In2Ga3AlNP5 (Cm)

In2Ga3AlNP5 was modelled from In5AlNP5 (Cm; itself made from InP by substitution) by replacing 60% of the In by Ga in an ordered pattern.

How was it computed?
Our DFT code relaxed the cell in r2SCAN, with our DFT code's soft PAW datasets, plane waves to 500 eV, Gaussian smearing of 0.02 eV. That geometry also served for the hybrid HSE06 (VASP).

Computing times, on virtual CPUs of a shared AMD EPYC server
Method | k-points | One run
r2SCAN (our DFT code) | 7×4×7 | 2.9 min on 1 CPU
v2-sregTM (VASP) | 7×4×7 | not given
r2SCAN0 (our DFT code) | 4×3×4 | 2.7 min on 2 CPUs
HSE06 (VASP) | 4×2×4 | not given
One run is the wall time to compute the 12-atom cell from scratch, at fixed geometry with those k-points, plus any analysis of its bands, orbitals and charges, which differs between methods. Semilocal runs correct the energies, forces and stresses of r2SCAN0 (our DFT code) for a coarse k-mesh, and a single run's time leaves them out.

The formation energy's elemental references include orthorhombic P.

What does the calculation predict?
Band gap (eV): r2SCAN gives 0.06, HSE06 gives 0.52
Formation energy (eV/atom): r2SCAN gives −0.415
Volume per atom (Å³): r2SCAN gives 20.25

The r2SCAN gap is so narrow that the bands may be crossed or inverted. r2SCAN0 typically makes a semiconductor's gap 0.7 eV too wide. The hybrid r2SCAN0 in our DFT code disagrees on the band gap, giving 1.33 eV. PBEsol in our DFT code disagrees on the formation energy, giving −0.293 eV/atom. mBJ in the program VASP has no result, as it failed a test of convergence.

What is known of its stability?
At 0 K, r2SCAN finds no imaginary vibration at the zone centre. Its r2SCAN energy of mixing from In5AlNP5 and Ga5AlNP5 in the Cm structure is −11 meV/atom.

Where are the atoms?
The crystal is monoclinic (Cm). Its primitive cell in POSCAR format:
In2Ga3AlNP5
1.0
0 3.8609 0
-2.2577 0 6.2902
10.025 -1.9304 -0.0476
N Al P In Ga
1 1 5 2 3
Direct
0.5469 0.8599 0.0938
0.1658 0.5052 0.3316
0.3839 0.3813 0.7677
0.6942 0.3509 0.3885
0.0434 0.3959 0.0868
0.8746 0.8839 0.7493
0.207 0.8801 0.4139
0.0103 0.9801 0.0206
0.8266 0.4868 0.6532
0.3357 0.0119 0.6714
0.6527 0.9722 0.3053
0.5089 0.5419 0.0177